Relaxed structures: CeO2

Biaxial strain was applied to CeO2 in the (110) plane. Positive strain is tensile. The atoms and the rest of the lattice relaxed, so that the only stress is the imposed one.

CeO2 (Fm-3m), relaxed in LDA+U (VASP):
{"group": "Fm-3m", "cell": {"a": 5.408}, "sites": [["Ce", "4a", 0, 0, 0], ["O", "8c", 0.25, 0.25, 0.25]]}

CeO2 (Fm-3m), -1.5% biaxial strain in the (110) plane, relaxed in r2SCAN (our DFT code):
{"group": "Immm", "cell": {"a": 3.787, "b": 3.904, "c": 5.356}, "sites": [["Ce", "2a", 0, 0, 0], ["O", "4j", 0, 0.5, 0.2491]]}

CeO2 (Fm-3m), -1.5% biaxial strain in the (110) plane, relaxed in PBEsol (our DFT code):
{"group": "Immm", "cell": {"a": 3.76, "b": 3.875, "c": 5.317}, "sites": [["Ce", "2a", 0, 0, 0], ["O", "4j", 0, 0.5, 0.2489]]}

CeO2 (Fm-3m), -1.5% biaxial strain in the (110) plane, relaxed in revTPSS (VASP):
{"group": "Immm", "cell": {"a": 3.787, "b": 3.903, "c": 5.356}, "sites": [["Ce", "2a", 0, 0, 0], ["O", "4j", 0, 0.5, 0.2488]]}

CeO2 (Fm-3m), -3% biaxial strain in the (110) plane, relaxed in r2SCAN (our DFT code):
{"group": "Immm", "cell": {"a": 3.73, "b": 3.97, "c": 5.274}, "sites": [["Ce", "2a", 0, 0, 0], ["O", "4j", 0, 0.5, 0.2477]]}

CeO2 (Fm-3m), -3% biaxial strain in the (110) plane, relaxed in PBEsol (our DFT code):
{"group": "Immm", "cell": {"a": 3.702, "b": 3.94, "c": 5.236}, "sites": [["Ce", "2a", 0, 0, 0], ["O", "4j", 0, 0.5, 0.2473]]}

CeO2 (Fm-3m), -3% biaxial strain in the (110) plane, relaxed in revTPSS (VASP):
{"group": "Immm", "cell": {"a": 3.729, "b": 3.968, "c": 5.274}, "sites": [["Ce", "2a", 0, 0, 0], ["O", "4j", 0, 0.5, 0.2472]]}

CeO2 (Fm-3m), -4.5% biaxial strain in the (110) plane, relaxed in r2SCAN (our DFT code):
{"group": "Immm", "cell": {"a": 3.672, "b": 4.042, "c": 5.193}, "sites": [["Ce", "2a", 0, 0, 0], ["O", "4j", 0, 0.5, 0.246]]}

CeO2 (Fm-3m), -4.5% biaxial strain in the (110) plane, relaxed in PBEsol (our DFT code):
{"group": "Immm", "cell": {"a": 3.645, "b": 4.011, "c": 5.155}, "sites": [["Ce", "2a", 0, 0, 0], ["O", "4j", 0, 0.5, 0.2454]]}

CeO2 (Fm-3m), -4.5% biaxial strain in the (110) plane, relaxed in LDA+U (VASP):
{"group": "Immm", "cell": {"a": 3.652, "b": 4.013, "c": 5.164}, "sites": [["Ce", "2a", 0, 0, 0], ["O", "4j", 0, 0.5, 0.2433]]}

CeO2 (Fm-3m), -4.5% biaxial strain in the (110) plane, relaxed in revTPSS (VASP):
{"group": "Immm", "cell": {"a": 3.672, "b": 4.038, "c": 5.192}, "sites": [["Ce", "2a", 0, 0, 0], ["O", "4j", 0, 0.5, 0.2451]]}

CeO2 (Fm-3m), -4.5% biaxial strain in the (110) plane, other dimensions held, relaxed in r2SCAN (our DFT code):
{"group": "Immm", "cell": {"a": 3.672, "b": 3.845, "c": 5.193}, "sites": [["Ce", "2a", 0, 0, 0], ["O", "4j", 0, 0.5, 0.2472]]}

CeO2 (Fm-3m), -4.5% biaxial strain in the (110) plane, other dimensions held, relaxed in PBEsol (our DFT code):
{"group": "Immm", "cell": {"a": 3.645, "b": 3.817, "c": 5.155}, "sites": [["Ce", "2a", 0, 0, 0], ["O", "4j", 0, 0.5, 0.2469]]}

CeO2 (Fm-3m), -4.5% biaxial strain in the (110) plane, other dimensions held, relaxed in revTPSS (VASP):
{"group": "Immm", "cell": {"a": 3.672, "b": 3.845, "c": 5.192}, "sites": [["Ce", "2a", 0, 0, 0], ["O", "4j", 0, 0.5, 0.2468]]}
